Relaxed structures: TiPt3

In TiPt3, every Ti atom was replaced by Zr or Hf. Each began in the structure of TiPt3, and the atoms and the lattice relaxed within its symmetry.

TiPt3 (Pm-3m), relaxed in vdW-DF2 (SIESTA):
{"group": "Pm-3m", "cell": {"a": 4.065}, "sites": [["Pt", "3c", 0, 0.5, 0.5], ["Ti", "1a", 0, 0, 0]]}

ZrPt3 (Pm-3m), relaxed in MS-PBEl (VASP):
{"group": "Pm-3m", "cell": {"a": 4.0}, "sites": [["Pt", "3c", 0, 0.5, 0.5], ["Zr", "1a", 0, 0, 0]]}

ZrPt3 (Pm-3m), relaxed in vdW-DF2 (SIESTA):
{"group": "Pm-3m", "cell": {"a": 4.167}, "sites": [["Pt", "3c", 0, 0.5, 0.5], ["Zr", "1a", 0, 0, 0]]}

HfPt3 (Pm-3m), relaxed in LDA (GPAW):
{"group": "Pm-3m", "cell": {"a": 3.955}, "sites": [["Hf", "1a", 0, 0, 0], ["Pt", "3c", 0, 0.5, 0.5]]}

HfPt3 (Pm-3m), relaxed in MS-PBEl (VASP):
{"group": "Pm-3m", "cell": {"a": 3.979}, "sites": [["Hf", "1a", 0, 0, 0], ["Pt", "3c", 0, 0.5, 0.5]]}

HfPt3 (Pm-3m), relaxed in vdW-DF2 (SIESTA):
{"group": "Pm-3m", "cell": {"a": 4.148}, "sites": [["Hf", "1a", 0, 0, 0], ["Pt", "3c", 0, 0.5, 0.5]]}

HfPt3 (Pm-3m), held on the lattice of TiPt3, relaxed in r2SCAN (our DFT code):
{"group": "Pm-3m", "cell": {"a": 3.921}, "sites": [["Hf", "1a", 0, 0, 0], ["Pt", "3c", 0, 0.5, 0.5]]}

HfPt3 (Pm-3m), held on the lattice of TiPt3, relaxed in PBEsol (our DFT code):
{"group": "Pm-3m", "cell": {"a": 3.899}, "sites": [["Hf", "1a", 0, 0, 0], ["Pt", "3c", 0, 0.5, 0.5]]}

HfPt3 (Pm-3m), held on the lattice of TiPt3, relaxed in LDA (GPAW):
{"group": "Pm-3m", "cell": {"a": 3.87}, "sites": [["Hf", "1a", 0, 0, 0], ["Pt", "3c", 0, 0.5, 0.5]]}

HfPt3 (Pm-3m), held on the lattice of TiPt3, relaxed in MS-PBEl (VASP):
{"group": "Pm-3m", "cell": {"a": 3.9}, "sites": [["Hf", "1a", 0, 0, 0], ["Pt", "3c", 0, 0.5, 0.5]]}

HfPt3 (Pm-3m), held on the lattice of TiPt3, relaxed in rSCAN (GPAW):
{"group": "Pm-3m", "cell": {"a": 3.924}, "sites": [["Hf", "1a", 0, 0, 0], ["Pt", "3c", 0, 0.5, 0.5]]}

HfPt3 (Pm-3m), held on the lattice of TiPt3, relaxed in vdW-DF2 (SIESTA):
{"group": "Pm-3m", "cell": {"a": 4.065}, "sites": [["Hf", "1a", 0, 0, 0], ["Pt", "3c", 0, 0.5, 0.5]]}
